Computed properties of Y3AgCd2 (P-3m1)

Y3AgCd2 was modelled from Y3PtZn2 (P-3m1) by replacing Zn by Cd, then replacing Pt by Ag.

Structure relaxed by r2SCAN in the program VASP. Also run on that structure: the hybrid HSE06 (VASP). Relaxed separately: PBEsol (GPAW) and the machine-learned potential MACE-MPA-0.

Computing times, on virtual CPUs of a shared Intel Xeon server
Method | k-points | One run
r2SCAN (VASP) | 9×9×7 | not given
r2SCAN (GPAW) | 9×9×7 | 2.9 min on 8 CPUs
PBEsol (GPAW) | 9×9×7 | 2.9 min on 2 CPUs
SCAN (GPAW) | 9×9×7 | 4 min on 6 CPUs
TM (VASP) | 9×9×7 | not given
HSE06 (VASP) | 8×8×6 | not given
HSEsol (VASP) | 8×8×6 | not given
MACE-MPA-0 | n/a | under 1 s on 1 CPU
One run is the wall time to compute the 6-atom cell from scratch, at fixed geometry with those k-points, plus any analysis of its bands, orbitals and charges, which differs between methods. HSE06 (VASP) takes its exact exchange from every second k-point along each axis. HSEsol (VASP) takes its exact exchange from every second k-point along each axis.

HSE06 tends to make a metal's bands too wide and its moments too large, so a GGA is often nearer to measurement. The density of states is a broadened average over interpolated bands, and can be 20% or more from the value at the Fermi level itself.

Property | r2SCAN | HSE06 | PBEsol | MACE-MPA-0
Formation energy (eV/atom) | −0.387 | n/a | −0.363 | −0.346
Volume per atom (Å³) | 25.32 | n/a | 24.32 | 25.77
Bulk modulus (GPa) | n/a | n/a | n/a | 56
Density of states at E_F (states/eV per atom) | 0.78 | 0.61 | 1.08 | n/a

It has no band gap in r2SCAN. It has none in HSE06 or HSEsol either.

At 0 K, MACE-MPA-0 finds no imaginary vibration in a supercell of 48 atoms.

{"space_group": "P-3m1 (No. 164)", "abc_angstrom": [5.229, 5.229, 6.417], "angles": [90, 90, 120], "sites": [["Cd", "2d", 0.6667, 0.3333, 0.1577], ["Y", "1a", 0, 0, 0], ["Y", "2d", 0.3333, 0.6667, 0.3427], ["Ag", "1b", 0, 0, 0.5]]}